Relaxed structures: TaNb5P6

One point defect at a time was put into TaNb5P6: P vacancy (site 2 of 4); H interstitial. The perfect cell has 36 atoms. Its lattice was held, and the atoms relaxed.

A neutral P vacancy (site 2 of 4) in TaNb5P6 (C2), 36-atom cell, relaxed in r2SCAN:
35
Lattice="-0.0035 -5.7265 -7.0763 -0.0035 5.7265 -7.0763 7.0759 -5.7265 0.0035" pbc="T T T"
Nb 1.172 -0.953 -12.969
Nb 4.713 -3.816 -11.787
P 2.358 -2.862 -11.792
Ta 5.887 -6.683 -10.635
P 3.562 -5.733 -10.586
Ta 3.531 -0.949 -10.616
P 1.155 -0.004 -10.594
Nb 0.004 1.912 -9.452
P 7.053 -8.565 -9.42
Nb 2.352 -3.817 -9.439
P 4.735 -2.898 -9.406
Nb 3.526 -6.686 -8.261
Nb 1.192 -0.959 -8.252
Nb 5.897 -0.96 -8.255
P 3.531 -0.014 -8.254
Nb 7.071 -9.55 -7.074
P 4.726 -8.575 -7.087
Nb 4.696 -3.809 -7.058
P 2.356 -2.864 -7.085
P 7.043 -2.909 -7.101
Nb 2.351 1.906 -7.071
Nb 5.895 -6.689 -5.872
P 3.555 -5.731 -5.914
Nb 3.52 -0.958 -5.884
P 1.148 -0.01 -5.92
P 5.89 -0.013 -5.89
P 7.069 -8.584 -4.71
Nb 2.36 -3.835 -4.715
P 4.728 -2.858 -4.718
Nb 0.006 1.909 -4.718
P 5.898 -5.738 -3.538
Ta 1.189 -0.953 -3.547
Nb 4.712 -3.822 -2.356
P 2.35 -2.858 -2.348
P 1.187 -0.013 -1.183

A neutral P vacancy (site 2 of 4) in TaNb5P6 (C2), 36-atom cell, relaxed in PBEsol:
35
Lattice="-0.005 -5.6353 -7.0439 -0.005 5.6353 -7.0439 7.0436 -5.6353 0.005" pbc="T T T"
Nb 1.163 -0.936 -12.908
Nb 4.688 -3.75 -11.734
P 2.343 -2.824 -11.739
Ta 5.856 -6.566 -10.568
Ta 3.512 -0.932 -10.566
P 3.534 -5.643 -10.545
P 1.151 -0.008 -10.548
P 7.021 -8.439 -9.374
Nb 2.338 -3.751 -9.395
P 4.71 -2.857 -9.364
Nb -0.002 1.881 -9.403
Nb 3.52 -6.571 -8.225
Nb 1.173 -0.936 -8.213
Nb 5.868 -0.938 -8.215
P 3.509 -0.018 -8.214
P 4.702 -8.446 -7.053
P 7.013 -2.863 -7.064
P 2.345 -2.821 -7.053
Nb -0.005 -3.761 -7.043
Nb 4.678 -3.75 -7.03
Nb 2.341 1.881 -7.038
Nb 5.868 -6.573 -5.858
P 3.533 -5.645 -5.885
Nb 3.504 -0.939 -5.858
P 1.148 -0.013 -5.888
P 5.863 -0.018 -5.859
P 7.033 -8.452 -4.687
Nb 2.348 -3.768 -4.693
P 4.705 -2.817 -4.696
Nb 0.004 1.884 -4.696
P 5.868 -5.65 -3.525
Ta 1.181 -0.935 -3.529
Nb 4.69 -3.76 -2.345
P 2.34 -2.818 -2.335
P 1.186 -0.018 -1.173

A neutral H interstitial in TaNb5P6 (C2), 36-atom cell, relaxed in r2SCAN:
37
Lattice="-0.0035 -5.7265 -7.0763 -0.0035 5.7265 -7.0763 7.0759 -5.7265 0.0035" pbc="T T T"
P 5.872 -5.721 -12.952
Nb 1.147 -0.955 -12.951
Nb 4.699 -3.814 -11.773
P 2.339 -2.862 -11.776
Ta 5.88 -6.676 -10.602
Ta 3.517 -0.953 -10.597
P 1.162 -0.002 -10.594
P 7.051 -8.588 -9.419
Nb 2.334 -3.817 -9.42
Nb 7.049 -3.821 -9.412
P 4.693 -2.862 -9.416
P 5.871 -5.751 -8.269
Nb 3.52 -6.689 -8.241
Nb 1.164 -0.958 -8.239
Nb 5.876 -0.955 -8.232
P 3.516 -0.003 -8.245
Nb 7.057 -9.543 -7.057
P 4.693 -8.605 -7.063
Nb 4.695 -3.817 -7.061
P 2.341 -2.87 -7.059
Nb 2.334 1.904 -7.056
P -0.004 2.883 -7.076
Nb 5.874 -6.702 -5.878
P 3.487 -5.753 -5.884
H 5.875 -4.797 -5.875
Nb 3.52 -0.955 -5.884
P 1.189 -0.025 -5.87
P 7.067 -8.597 -4.692
Nb 2.35 -3.821 -4.702
Nb 7.064 -3.815 -4.695
P 4.689 -2.835 -4.684
P 5.886 -5.752 -3.489
Ta 1.164 -0.958 -3.519
P 3.52 -0.003 -3.52
Nb 4.699 -3.821 -2.348
P 2.337 -2.869 -2.343
P 1.165 -0.004 -1.166

A neutral H interstitial in TaNb5P6 (C2), 36-atom cell, relaxed in PBEsol:
37
Lattice="-0.005 -5.6353 -7.0439 -0.005 5.6353 -7.0439 7.0436 -5.6353 0.005" pbc="T T T"
Nb 1.139 -0.936 -12.891
Nb 4.675 -3.749 -11.72
P 2.327 -2.821 -11.723
Ta 5.852 -6.566 -10.551
Ta 3.5 -0.934 -10.549
P 1.155 -0.005 -10.544
P 7.017 -8.456 -9.37
Nb 2.322 -3.753 -9.375
Nb 7.015 -3.756 -9.366
P 4.671 -2.822 -9.374
Nb 3.502 -6.58 -8.203
P 5.842 -5.662 -8.223
Nb 1.156 -0.938 -8.201
Nb 5.847 -0.937 -8.194
P 3.498 -0.007 -8.204
Nb 7.023 -9.387 -7.023
P 4.669 -8.474 -7.031
Nb 4.669 -3.751 -7.03
P 2.326 -2.827 -7.026
P 7.037 -2.801 -7.037
Nb 2.321 1.877 -7.023
P 3.473 -5.664 -5.861
Nb 3.503 -0.936 -5.857
P 5.847 0 -5.85
Nb 5.845 -6.595 -5.849
H 5.846 -4.703 -5.845
P 1.177 -0.028 -5.844
P 7.034 -8.468 -4.669
Nb 2.339 -3.757 -4.68
Nb 7.033 -3.75 -4.669
P 4.665 -2.796 -4.663
P 5.86 -5.662 -3.476
Ta 1.159 -0.94 -3.503
P 3.504 -0.005 -3.504
Nb 4.678 -3.756 -2.336
P 2.328 -2.83 -2.33
P 1.159 -0.008 -1.157
